Relaxed structures: Zr3W2Si3

One point defect at a time was put into Zr3W2Si3: Si vacancy; W-on-Zr antisite; Zr-on-W antisite. The perfect cell has 32 atoms. Its lattice was held, and the atoms relaxed.

A neutral Si vacancy in Zr3W2Si3 (P63/mcm), 32-atom cell, relaxed in PBEsol (Quantum ESPRESSO):
{"group": "Amm2", "cell": {"a": 10.459, "b": 13.277, "c": 7.666}, "sites": [["Si", "2a", 0, 0, 0.4033], ["Si", "4c", 0.2458, 0, 0.5988], ["Si", "4d", 0, 0.1992, 0.8038], ["Si", "4e", 0.5, 0.1917, 0.8029], ["Si", "8f", 0.2478, 0.1984, 0.202], ["W", "8f", 0.1244, 0.1679, 0.5022], ["W", "8f", 0.375, 0.1747, 0.4985], ["Zr", "2a", 0, 0, 0.7526], ["Zr", "2b", 0.5, 0, 0.6695], ["Zr", "4c", 0.2487, 0, 0.256], ["Zr", "4d", 0, 0.1249, 0.1287], ["Zr", "4e", 0.5, 0.1233, 0.1398], ["Zr", "8f", 0.2525, 0.1238, 0.8761]]}

A neutral W-on-Zr antisite in Zr3W2Si3 (P63/mcm), 32-atom cell, relaxed in PBEsol (Quantum ESPRESSO):
{"group": "Amm2", "cell": {"a": 10.459, "b": 13.277, "c": 7.666}, "sites": [["Si", "2a", 0, 0, 0.4004], ["Si", "2b", 0.5, 0, 0.4068], ["Si", "4c", 0.2583, 0, 0.601], ["Si", "4d", 0, 0.1992, 0.8024], ["Si", "4e", 0.5, 0.1932, 0.7969], ["Si", "8f", 0.2496, 0.1995, 0.1997], ["W", "2b", 0.5, 0, 0.7347], ["W", "8f", 0.1254, 0.1666, 0.5016], ["W", "8f", 0.3752, 0.1686, 0.4977], ["Zr", "2a", 0, 0, 0.7494], ["Zr", "4c", 0.2481, 0, 0.2543], ["Zr", "4d", 0, 0.1257, 0.1267], ["Zr", "4e", 0.5, 0.123, 0.126], ["Zr", "8f", 0.2532, 0.123, 0.8745]]}

A neutral Zr-on-W antisite in Zr3W2Si3 (P63/mcm), 32-atom cell, relaxed in PBEsol (Quantum ESPRESSO):
{"group": "P312", "cell": {"a": 7.666, "c": 10.459}, "sites": [["Si", "6l", 0.0001, 0.3991, 0.375], ["Si", "6l", 0.4002, 0.0038, 0.8686], ["W", "1d", "1/3", "2/3", 0.5], ["W", "1e", "2/3", "1/3", 0], ["W", "1f", "2/3", "1/3", 0.5], ["W", "2h", "1/3", "2/3", 0.2542], ["W", "2i", "2/3", "1/3", 0.2506], ["Zr", "1c", "1/3", "2/3", 0], ["Zr", "6l", 0.25, 0, 0.1254], ["Zr", "6l", 0.2508, 0.0005, 0.6232]]}
